Relaxed structures: La7YCo3

One point defect at a time was put into La7YCo3: Co vacancy; Y-on-La antisite (site 3 of 3). The perfect cell has 33 atoms. Its lattice was held, and the atoms relaxed.

La7YCo3 (P3), relaxed in PBEsol:
{"group": "P3", "cell": {"a": 7.679, "c": 6.34}, "sites": [["Co", "3d", 0.166, 0.3327, 0.2321], ["La", "1a", 0, 0, 0.9975], ["La", "3d", 0.0028, 0.4999, 0.9905], ["La", "3d", 0.3342, 0.1689, 0.4807], ["Y", "1b", "1/3", "2/3", 0.4701]]}

La7YCo3 (P3), relaxed in r2SCAN:
{"group": "P3", "cell": {"a": 7.879, "c": 6.507}, "sites": [["Co", "3d", 0.1672, 0.8319, 0.7665], ["La", "1a", 0, 0, 0.9878], ["La", "3d", 0.0057, 0.5347, 0.0028], ["La", "3d", 0.3315, 0.1323, 0.5292], ["Y", "1b", "1/3", "2/3", 0.5389]]}

A neutral Co vacancy in La7YCo3 (P3), 33-atom cell, relaxed in PBEsol:
32
Lattice="7.6785 0 6.3399 -3.8393 6.6498 6.3399 -3.8393 -6.6498 6.3399" pbc="T T T"
La 0.046 -2.164 3.222
La 1.862 1.147 3.276
Co 1.956 -1.032 4.849
Co -1.921 -1.108 4.89
Co -0.18 2.33 4.882
La -0.029 0.031 6.341
La -1.854 -3.329 6.366
La 1.983 -3.274 6.416
La 3.873 -0.045 6.363
La -1.973 3.376 6.351
La 1.828 3.373 6.4
La -3.762 6.609 6.355
La -3.886 -0.057 6.487
La 3.83 4.342 9.524
La -5.644 1.088 9.591
La 1.88 1.059 9.633
La -1.951 1.215 9.638
La 2.01 -5.576 9.684
Y 3.854 -2.27 9.742
Y -3.918 -2.184 9.663
La -0.082 -2.198 9.671
La 5.643 1.073 9.652
Y 0.045 4.456 9.691
Co 4.012 -4.569 11.206
Co 1.859 -1.174 11.206
Co -2.111 -1.005 11.212
Co 0.018 2.222 11.226
Co 2.129 5.452 11.203
La -0.004 -0.013 12.744
La 1.953 -3.314 12.773
La -3.827 0.016 12.76
La 1.964 3.283 12.758

A neutral Y-on-La antisite (site 3 of 3) in La7YCo3 (P3), 33-atom cell, relaxed in PBEsol (doubtful: the result may have an error that comes from the set-up or the analysis):
33
Lattice="7.6785 0 6.3399 -3.8393 6.6498 6.3399 -3.8393 -6.6498 6.3399" pbc="T T T"
La -0.043 -2.237 3.301
La -1.905 1.127 3.296
La 1.96 1.092 3.311
Co -1.927 -1.124 4.875
Co 1.899 -1.117 4.854
Co -0.005 2.217 4.873
La -3.823 6.648 6.349
La -1.918 -3.332 6.45
La 1.919 -3.314 6.405
La -3.819 -0.016 6.391
La -0.004 -0.008 6.351
La 3.891 -0.032 6.352
La 1.886 3.326 6.401
La -1.922 3.355 6.393
La -0.013 -2.236 9.639
La -5.773 1.125 9.631
La -1.917 1.13 9.624
La 1.933 1.11 9.634
La 3.793 4.443 9.64
Y 1.959 -5.545 9.665
Y -3.843 -2.215 9.697
Y 3.82 -2.218 9.696
Y 0.001 4.448 9.693
Co 3.89 -4.417 11.218
Co -5.776 -1.106 11.193
Co -1.931 -1.095 11.215
Co 1.907 -1.081 11.196
Co -0.011 2.225 11.215
Co 1.927 5.519 11.219
La 1.959 -3.327 12.676
La -3.82 -0.008 12.728
La -0.018 0.012 12.701
La 1.883 3.301 12.767

A neutral Y-on-La antisite (site 3 of 3) in La7YCo3 (P3), 33-atom cell, relaxed in r2SCAN (doubtful: the result may have an error that comes from the set-up or the analysis):
33
Lattice="7.879 0 6.507 -3.9395 6.8234 6.507 -3.9395 -6.8234 6.507" pbc="T T T"
La -1.818 1.355 3.446
La -0.262 -2.279 3.467
La 2.131 0.887 3.457
Co -2.007 -1.169 4.988
Co 1.965 -1.165 4.998
Co 0.002 2.286 4.965
La -0.026 -0.021 6.415
La -3.702 -0.059 6.52
La 4.196 -0.026 6.494
La 1.8 3.203 6.534
La -2.064 3.649 6.501
La -2.114 -3.638 6.572
La 1.869 -3.197 6.573
La 2.096 0.907 9.946
La 3.659 4.622 9.909
Y 2.092 -5.521 9.979
Y -3.94 -2.252 10.029
La -0.257 -2.311 9.966
Y 3.925 -2.289 9.99
La -5.824 0.934 9.952
La -1.828 1.334 9.968
Y -0.018 4.55 10.003
Co 1.935 5.733 11.437
Co 4.045 -4.483 11.536
Co -5.922 -1.142 11.489
Co 1.975 -1.137 11.461
Co 0.005 2.307 11.502
Co -1.971 -1.143 11.55
La 0.016 0.048 12.949
La 1.905 -3.205 12.98
La -3.671 -0.042 13.047
La 1.8 3.251 13.01
La 0.009 0.011 19.424
